Relaxed structures: AgCuCl2

Hydrostatic pressure was applied to AgCuCl2. The atoms and the lattice relaxed at each pressure.

AgCuCl2 (P3m1), at 2 GPa, relaxed in PBE (VASP):
{"group": "P3m1", "cell": {"a": 3.825, "c": 6.946}, "sites": [["Ag", "1c", "2/3", "1/3", 0.3466], ["Cl", "1a", 0, 0, 0.545], ["Cl", "1c", "2/3", "1/3", 0.9867], ["Cu", "1a", 0, 0, 0.8716]]}

AgCuCl2 (P3m1), at 4 GPa, relaxed in PBE (VASP):
{"group": "P3m1", "cell": {"a": 3.703, "c": 7.051}, "sites": [["Ag", "1c", "2/3", "1/3", 0.3417], ["Cl", "1a", 0, 0, 0.5498], ["Cl", "1c", "2/3", "1/3", 0.9934], ["Cu", "1a", 0, 0, 0.865]]}

AgCuCl2 (P3m1), at 6 GPa, relaxed in PBE (VASP):
{"group": "P3m1", "cell": {"a": 3.579, "c": 7.193}, "sites": [["Ag", "1c", "2/3", "1/3", 0.3375], ["Cl", "1a", 0, 0, 0.5542], ["Cl", "1c", "2/3", "1/3", 0.0007], ["Cu", "1a", 0, 0, 0.8576]]}
